Relaxed structures: Ca4PdAu2Ag

One point defect at a time was put into Ca4PdAu2Ag: Pd vacancy; Ag vacancy; Au vacancy. The perfect cell has 32 atoms. Its lattice was held, and the atoms relaxed.

A neutral Pd vacancy in Ca4PdAu2Ag (R-3m), 32-atom cell, relaxed in r2SCAN:
{"group": "R-3m", "cell": {"a": 10.19, "c": 24.884}, "sites": [["Ag", "3b", 0, 0, 0.5], ["Ag", "9d", 0, 0.5, 0.5], ["Au", "6c", 0, 0, 0.2476], ["Au", "18h", 0.0012, 0.5006, 0.7517], ["Ca", "6c", 0, 0, 0.1228], ["Ca", "6c", 0, 0, 0.3721], ["Ca", "18h", 0.0002, 0.5001, 0.8783], ["Ca", "18h", 0.0053, 0.5027, 0.3724], ["Pd", "9e", 0, 0.5, 0]]}

A neutral Pd vacancy in Ca4PdAu2Ag (R-3m), 32-atom cell, relaxed in PBEsol:
{"group": "R-3m", "cell": {"a": 10.081, "c": 24.632}, "sites": [["Ag", "3b", 0, 0, 0.5], ["Ag", "9d", 0, 0.5, 0.5], ["Au", "6c", 0, 0, 0.2478], ["Au", "18h", 0, 0.5, 0.2482], ["Ca", "6c", 0, 0, 0.1228], ["Ca", "6c", 0, 0, 0.3723], ["Ca", "18h", 0.0004, 0.5002, 0.8781], ["Ca", "18h", 0.005, 0.5025, 0.3725], ["Pd", "9e", 0, 0.5, 0]]}

A neutral Ag vacancy in Ca4PdAu2Ag (R-3m), 32-atom cell, relaxed in r2SCAN:
{"group": "R-3m", "cell": {"a": 10.19, "c": 24.884}, "sites": [["Ag", "9e", 0, 0.5, 0], ["Au", "6c", 0, 0, 0.2526], ["Au", "18h", 0.0019, 0.501, 0.2515], ["Ca", "6c", 0, 0, 0.1282], ["Ca", "6c", 0, 0, 0.3775], ["Ca", "18h", 0.0022, 0.5011, 0.8723], ["Ca", "18h", 0.0023, 0.5011, 0.6219], ["Pd", "3b", 0, 0, 0.5], ["Pd", "9d", 0, 0.5, 0.5]]}

A neutral Ag vacancy in Ca4PdAu2Ag (R-3m), 32-atom cell, relaxed in PBEsol:
{"group": "R-3m", "cell": {"a": 10.081, "c": 24.632}, "sites": [["Ag", "9e", 0, 0.5, 0], ["Au", "6c", 0, 0, 0.2523], ["Au", "18h", 0.0027, 0.5013, 0.251], ["Ca", "6c", 0, 0, 0.1281], ["Ca", "6c", 0, 0, 0.3773], ["Ca", "18h", 0.002, 0.501, 0.8725], ["Ca", "18h", 0.0024, 0.5012, 0.6221], ["Pd", "3b", 0, 0, 0.5], ["Pd", "9d", 0, 0.5, 0.5]]}

A neutral Au vacancy in Ca4PdAu2Ag (R-3m), 32-atom cell, relaxed in r2SCAN:
{"group": "R3m", "cell": {"a": 10.19, "c": 24.884}, "sites": [["Ag", "3a", 0, 0, 0.4998], ["Ag", "9b", 0.1676, 0.3352, 0.8339], ["Au", "3a", 0, 0, 0.2472], ["Au", "9b", 0.0007, 0.5004, 0.2477], ["Au", "9b", 0.1671, 0.3342, 0.0857], ["Ca", "3a", 0, 0, 0.1214], ["Ca", "3a", 0, 0, 0.3726], ["Ca", "3a", 0, 0, 0.6294], ["Ca", "3a", 0, 0, 0.8802], ["Ca", "9b", 0.1668, 0.3337, 0.9615], ["Ca", "9b", 0.1676, 0.3353, 0.4546], ["Ca", "9b", 0.168, 0.336, 0.2114], ["Ca", "9b", 0.1689, 0.3378, 0.7047], ["Pd", "3a", 0, 0, 0], ["Pd", "9b", 0.0013, 0.5007, 0.9997]]}

A neutral Au vacancy in Ca4PdAu2Ag (R-3m), 32-atom cell, relaxed in PBEsol:
{"group": "R3m", "cell": {"a": 10.081, "c": 24.632}, "sites": [["Ag", "3a", 0, 0, 0.4997], ["Ag", "9b", 0.168, 0.3361, 0.8341], ["Au", "3a", 0, 0, 0.2474], ["Au", "9b", 0.0006, 0.5003, 0.2481], ["Au", "9b", 0.1672, 0.3344, 0.0854], ["Ca", "3a", 0, 0, 0.1215], ["Ca", "3a", 0, 0, 0.3726], ["Ca", "3a", 0, 0, 0.6292], ["Ca", "3a", 0, 0, 0.8799], ["Ca", "9b", 0.1668, 0.3336, 0.9613], ["Ca", "9b", 0.1678, 0.3355, 0.4548], ["Ca", "9b", 0.1679, 0.3359, 0.2112], ["Ca", "9b", 0.1687, 0.3374, 0.7049], ["Pd", "3a", 0, 0, 0.9999], ["Pd", "9b", 0.0021, 0.501, 0.9995]]}
